Crystal record: Be2Zn5S5Se2 (R3m)

Be2Zn5S5Se2 was modelled from Cd2Zn5S5Se2 (R3m; itself made from ZnS by substitution) by replacing Cd by Be.

The geometry is from r2SCAN (VASP, 450 eV cutoff) under symmetry constraints. Single-point runs followed with the hybrid HSE06 (VASP). Values from PBEsol (VASP) and the machine-learned potential PET-OMat-S follow a separate relaxation.

Computing times, on virtual CPUs of a shared Intel Xeon server
Method | k-points | One run
r2SCAN (VASP) | 7×7×7 | 4.6 min on 8 CPUs
PBEsol (VASP) | 7×7×7 | 3.7 min on 2 CPUs
HSE06 (VASP) | 4×4×4 | 22 min on 16 CPUs
PET-OMat-S | n/a | under 1 s on 1 CPU
One run is the wall time to compute the 14-atom cell from scratch, at fixed geometry with those k-points, plus any analysis of its bands, orbitals and charges, which differs between methods.

The formation energy's elemental references include the S8 molecule.

The crystal is trigonal (R3m). Its primitive cell in extended XYZ format, in Å:
14
Lattice="1.8824 3.2605 0 -1.8824 3.2605 0 0 -2.1736 21.639" pbc="T T T"
S 0 4.347 19.2
S 0 0 16.496
S 0 4.347 9.965
S 0 0 6.815
S 0 4.347 0.708
Zn 0 4.347 21.53
Zn 0 2.174 15.69
Zn 0 4.347 12.273
Zn 0 0 9.147
Zn 0 4.347 3.015
Se 0 2.174 13.256
Se 0 2.174 3.992
Be 0 0 18.585
Be 0 2.174 6.212

At 0 K, PET-OMat-S finds no imaginary vibration in a supercell of 56 atoms.

Band gap (eV): r2SCAN gives 2.54, HSE06 gives 3.12, PBEsol gives 1.89
Formation energy (eV/atom): r2SCAN gives −0.942, PBEsol gives −0.784, PET-OMat-S gives −0.786
Volume per atom (Å³): r2SCAN gives 18.97, PBEsol gives 18.67, PET-OMat-S gives 19.48
Bulk modulus (GPa): PET-OMat-S gives 69
Harmonic-mean electron mass (m_e): r2SCAN gives 0.214, PBEsol gives 0.185
Harmonic-mean hole mass (m_e): r2SCAN gives 0.49, PBEsol gives 0.39

In r2SCAN the gap is direct; the valence edge is mainly Se p; the conduction edge is mainly Zn s and S s.